Relaxed structures: CaMnO3

In CaMnO3, the spins of the Mn atoms were started parallel, alternating in sign from one plane of Mn to the next, or absent. Indices refer to the conventional cell of the ordered crystal (Pnma). The atoms, the lattice and the sizes of the moments relaxed in each state.

CaMnO3 (Pnma), spins ferromagnetic, relaxed in r2SCAN (VASP):
{"group": "Pnma", "cell": {"a": 5.293, "b": 7.446, "c": 5.256}, "sites": [["Ca", "4c", 0.0391, 0.25, 0.9926], ["Mn", "4b", 0, 0, 0.5], ["O", "4c", 0.0124, 0.75, 0.5698], ["O", "8d", 0.2117, 0.5362, 0.2109]]}

CaMnO3 (Pnma), spins ferromagnetic, relaxed in PBE (VASP):
{"group": "Pnma", "cell": {"a": 5.353, "b": 7.503, "c": 5.291}, "sites": [["Ca", "4c", 0.0433, 0.25, 0.9913], ["Mn", "4b", 0, 0, 0.5], ["O", "4c", 0.0154, 0.75, 0.5744], ["O", "8d", 0.21, 0.5386, 0.2087]]}

CaMnO3 (Pnma), spins alternating (001) planes, relaxed in r2SCAN (VASP):
{"group": "Pnma", "cell": {"a": 5.27, "b": 7.455, "c": 5.25}, "sites": [["Ca", "4c", 0.0359, 0.25, 0.0067], ["Mn", "4b", 0, 0, 0.5], ["O", "4c", 0.0112, 0.75, 0.4314], ["O", "8d", 0.2141, 0.535, 0.7866]]}

CaMnO3 (Pnma), spins alternating (001) planes, relaxed in PBE (VASP):
{"group": "Pnma", "cell": {"a": 5.321, "b": 7.519, "c": 5.281}, "sites": [["Ca", "4c", 0.0395, 0.25, 0.4924], ["Mn", "4a", 0, 0, 0], ["O", "4c", 0.0139, 0.75, 0.073], ["O", "8d", 0.2126, 0.537, 0.7114]]}

CaMnO3 (Pnma), spins alternating (010) planes, relaxed in r2SCAN (VASP):
{"group": "Pnma", "cell": {"a": 5.294, "b": 7.423, "c": 5.256}, "sites": [["Ca", "4c", 0.0388, 0.75, 0.993], ["Mn", "4b", 0, 0, 0.5], ["O", "4c", 0.0105, 0.25, 0.5662], ["O", "8d", 0.2108, 0.0348, 0.21]]}

CaMnO3 (Pnma), spins alternating (010) planes, relaxed in PBE (VASP):
{"group": "Pnma", "cell": {"a": 5.357, "b": 7.466, "c": 5.293}, "sites": [["Ca", "4c", 0.043, 0.75, 0.9917], ["Mn", "4b", 0, 0, 0.5], ["O", "4c", 0.0127, 0.25, 0.5697], ["O", "8d", 0.2088, 0.0369, 0.2076]]}

CaMnO3 (Pnma), spins alternating (110) planes, relaxed in r2SCAN (VASP):
{"group": "Pnma", "cell": {"a": 5.275, "b": 7.435, "c": 5.252}, "sites": [["Ca", "4c", 0.0363, 0.25, 0.0066], ["Mn", "4b", 0, 0, 0.5], ["O", "4c", 0.0101, 0.75, 0.4334], ["O", "8d", 0.2134, 0.5346, 0.7874]]}

CaMnO3 (Pnma), spins alternating (110) planes, relaxed in PBE (VASP):
{"group": "Pnma", "cell": {"a": 5.329, "b": 7.488, "c": 5.286}, "sites": [["Ca", "4c", 0.0402, 0.75, 0.0077], ["Mn", "4b", 0, 0, 0.5], ["O", "4c", 0.0121, 0.25, 0.4292], ["O", "8d", 0.2116, 0.0367, 0.7895]]}

CaMnO3 (Pnma), no spin, relaxed in r2SCAN (VASP):
{"group": "Pnma", "cell": {"a": 5.234, "b": 7.37, "c": 5.219}, "sites": [["Ca", "4c", 0.032, 0.25, 0.9944], ["Mn", "4b", 0, 0, 0.5], ["O", "4c", 0.0048, 0.75, 0.5615], ["O", "8d", 0.2168, 0.5315, 0.2161]]}

CaMnO3 (Pnma), no spin, relaxed in PBE (VASP):
{"group": "Pnma", "cell": {"a": 5.301, "b": 7.423, "c": 5.255}, "sites": [["Ca", "4c", 0.0385, 0.25, 0.9924], ["Mn", "4b", 0, 0, 0.5], ["O", "4c", 0.0075, 0.75, 0.568], ["O", "8d", 0.2131, 0.535, 0.2118]]}
